Relaxed structures: InGaSe3

Sheets with different numbers of (0001) layers were taken from layered InGaSe3, stacked as in the bulk. Indices refer to the conventional cell of the ordered crystal (R3m). Each sheet stands free in vacuum, and its atoms and in-plane lattice relaxed.

InGaSe3 (R3m), relaxed in PBE+D3(BJ) (our DFT code):
{"group": "R3m", "cell": {"a": 3.934, "c": 28.438}, "sites": [["Ga", "3a", 0, 0, 0.7909], ["In", "3a", 0, 0, 0.266], ["Se", "3a", 0, 0, 0.4203], ["Se", "3a", 0, 0, 0.6487], ["Se", "3a", 0, 0, 0.874]]}

InGaSe3 (R3m), relaxed in PBE+D4 (VASP):
{"group": "R3m", "cell": {"a": 3.93, "c": 28.349}, "sites": [["Ga", "3a", 0, 0, 0.8093], ["In", "3a", 0, 0, 0.3338], ["Se", "3a", 0, 0, 0.1801], ["Se", "3a", 0, 0, 0.726], ["Se", "3a", 0, 0, 0.9508]]}

InGaSe3 (R3m), relaxed in r2SCAN+rVV10 (VASP):
{"group": "R3m", "cell": {"a": 3.925, "c": 28.679}, "sites": [["Ga", "3a", 0, 0, 0.7918], ["In", "3a", 0, 0, 0.2654], ["Se", "3a", 0, 0, 0.4222], ["Se", "3a", 0, 0, 0.6471], ["Se", "3a", 0, 0, 0.8735]]}

A sheet of InGaSe3 (R3m), 1 layer, relaxed in PBE+D3(BJ) (our DFT code):
5
Lattice="3.9335 0 0 -1.9668 3.4065 0 0 0 19.501" pbc="T T F"
Se 1.18 1.59 6.478
Ga 3.147 0.454 7.57
Se 3.147 0.454 9.91
In -0.787 2.725 11.623
Se 1.18 1.59 13.005

A sheet of InGaSe3 (R3m), 1 layer, relaxed in PBE+D4 (VASP):
5
Lattice="3.9271 0 0 -1.9636 3.401 0 0 0 19.501" pbc="T T F"
Se 1.178 1.587 6.477
Ga 3.142 0.453 7.572
Se 3.142 0.453 9.911
In -0.785 2.721 11.622
Se 1.178 1.587 13.005

A sheet of InGaSe3 (R3m), 1 layer, relaxed in r2SCAN+rVV10 (VASP):
5
Lattice="3.9201 0 0 -1.96 3.3949 0 0 0 19.501" pbc="T T F"
Se 1.176 1.584 6.507
Ga 3.136 0.453 7.577
Se 3.136 0.453 9.899
In -0.784 2.716 11.621
Se 1.176 1.584 12.982

A sheet of InGaSe3 (R3m), 2 layers, relaxed in PBE+D3(BJ) (our DFT code):
10
Lattice="3.9353 0 0 -1.9676 3.408 0 0 0 28.9791" pbc="T T F"
Se 1.181 1.59 6.457
Ga 3.148 0.454 7.532
Se 3.148 0.454 9.881
In -0.787 2.726 11.578
Se 1.181 1.59 12.962
Se -0.787 2.726 16.003
Ga 1.181 1.59 17.078
Se 1.181 1.59 19.425
In 3.148 0.454 21.129
Se -0.787 2.726 22.52

A sheet of InGaSe3 (R3m), 2 layers, relaxed in PBE+D4 (VASP):
10
Lattice="3.9291 0 0 -1.9645 3.4027 0 0 0 28.9791" pbc="T T F"
Se 1.179 1.588 6.45
Ga 3.143 0.454 7.531
Se 3.143 0.454 9.878
In -0.786 2.722 11.576
Se 1.179 1.588 12.965
Se -0.786 2.722 16
Ga 1.179 1.588 17.08
Se 1.179 1.588 19.428
In 3.143 0.454 21.131
Se -0.786 2.722 22.525

A sheet of InGaSe3 (R3m), 2 layers, relaxed in r2SCAN+rVV10 (VASP):
10
Lattice="3.9247 0 0 -1.9623 3.3989 0 0 0 28.9791" pbc="T T F"
Se 1.177 1.586 6.445
Ga 3.14 0.453 7.499
Se 3.14 0.453 9.828
In -0.785 2.719 11.531
Se 1.177 1.586 12.898
Se -0.785 2.719 16.07
Ga 1.177 1.586 17.126
Se 1.177 1.586 19.457
In 3.14 0.453 21.17
Se -0.785 2.719 22.539
